Relaxed structures: LiNbS3

A uniaxial stress strained LiNbS3 along [1-100]. Positive strain is tensile. The atoms and the rest of the lattice relaxed, so that the only stress is the imposed one.

LiNbS3 (R-3), -1.5% uniaxial strain along [1-100], relaxed in PBEsol (VASP):
{"group": "P-1", "cell": {"a": 6.081, "b": 6.081, "c": 6.765, "alpha": 63.57, "beta": 63.83, "gamma": 60.96}, "sites": [["Li", "2i", 0.155, 0.1537, 0.5373], ["Nb", "2i", 0.3478, 0.346, 0.9571], ["S", "2i", 0.0686, 0.4393, 0.7577], ["S", "2i", 0.2687, 0.9241, 0.2433], ["S", "2i", 0.44, 0.7316, 0.7543]]}

LiNbS3 (R-3), -0.75% uniaxial strain along [1-100], relaxed in PBEsol (VASP):
{"group": "P-1", "cell": {"a": 6.113, "b": 6.113, "c": 6.772, "alpha": 63.31, "beta": 63.45, "gamma": 60.48}, "sites": [["Li", "2i", 0.154, 0.1534, 0.539], ["Nb", "2i", 0.348, 0.347, 0.9565], ["S", "2i", 0.0707, 0.44, 0.7567], ["S", "2i", 0.2691, 0.9256, 0.2438], ["S", "2i", 0.4404, 0.731, 0.755]]}

LiNbS3 (R-3), +0.75% uniaxial strain along [1-100], relaxed in PBEsol (VASP):
{"group": "P-1", "cell": {"a": 6.132, "b": 6.176, "c": 6.763, "alpha": 90.26, "beta": 116.83, "gamma": 119.77}, "sites": [["Li", "2i", 0.3055, 0.1527, 0.4573], ["Nb", "2i", 0.3035, 0.6525, 0.9554], ["S", "2i", 0.1703, 0.7286, 0.2453], ["S", "2i", 0.1977, 0.9276, 0.7564], ["S", "2i", 0.4852, 0.5567, 0.7552]]}

LiNbS3 (R-3), +1.5% uniaxial strain along [1-100], relaxed in PBEsol (VASP):
{"group": "P-1", "cell": {"a": 6.12, "b": 6.207, "c": 6.747, "alpha": 90.51, "beta": 116.72, "gamma": 119.53}, "sites": [["Li", "2i", 0.3049, 0.1523, 0.4555], ["Nb", "2i", 0.3029, 0.653, 0.9549], ["S", "2i", 0.1693, 0.7268, 0.2462], ["S", "2i", 0.1987, 0.928, 0.7571], ["S", "2i", 0.4843, 0.5544, 0.7548]]}

LiNbS3 (R-3), +1.5% uniaxial strain along [1-100], other dimensions held, relaxed in PBEsol (VASP):
{"group": "P-1", "cell": {"a": 6.144, "b": 6.213, "c": 6.787, "alpha": 62.98, "beta": 63.09, "gamma": 60.37}, "sites": [["Li", "2i", 0.1501, 0.152, 0.5453], ["Nb", "2i", 0.3487, 0.3475, 0.954], ["S", "2i", 0.0745, 0.7267, 0.7555], ["S", "2i", 0.2722, 0.5542, 0.244], ["S", "2i", 0.4424, 0.0721, 0.7572]]}
